Relaxed structures: GaSe

The crystal structure of GaSe was changed from P63/mmc to NiAs type or R3m. The composition was held, and the atoms and the lattice relaxed within each structure's symmetry.

GaSe (P63/mmc), started as P63/mmc, relaxed in r2SCAN+D3(BJ) (VASP):
{"group": "P6_3/mmc", "cell": {"a": 3.754, "c": 16.063}, "sites": [["Ga", "4f", "1/3", "2/3", 0.1743], ["Se", "4f", "1/3", "2/3", 0.6023]]}

GaSe (P63/mmc), started as P63/mmc, relaxed in SCAN+rVV10 (VASP):
{"group": "P6_3/mmc", "cell": {"a": 3.75, "c": 16.113}, "sites": [["Ga", "4f", "1/3", "2/3", 0.1748], ["Se", "4f", "1/3", "2/3", 0.6026]]}

GaSe (P63/mmc), started as NiAs type, relaxed in r2SCAN+D3(BJ) (VASP):
{"group": "P6_3/mmc", "cell": {"a": 3.754, "c": 6.679}, "sites": [["Ga", "2a", 0, 0, 0], ["Se", "2c", "1/3", "2/3", 0.25]]}

GaSe (P63/mmc), started as NiAs type, relaxed in rev-vdW-DF2 (VASP):
{"group": "P6_3/mmc", "cell": {"a": 3.803, "c": 6.757}, "sites": [["Ga", "2a", 0, 0, 0], ["Se", "2c", "1/3", "2/3", 0.25]]}

GaSe (R3m), relaxed in r2SCAN+D3(BJ) (VASP):
{"group": "R3m", "cell": {"a": 3.755, "c": 24.078}, "sites": [["Ga", "3a", 0, 0, 0.0038], ["Ga", "3a", 0, 0, 0.9029], ["Se", "3a", 0, 0, 0.5216], ["Se", "3a", 0, 0, 0.7185]]}

GaSe (R3m), relaxed in SCAN+rVV10 (VASP):
{"group": "R3m", "cell": {"a": 3.76, "c": 23.902}, "sites": [["Ga", "3a", 0, 0, 0.0975], ["Ga", "3a", 0, 0, 0.9959], ["Se", "3a", 0, 0, 0.2807], ["Se", "3a", 0, 0, 0.4791]]}
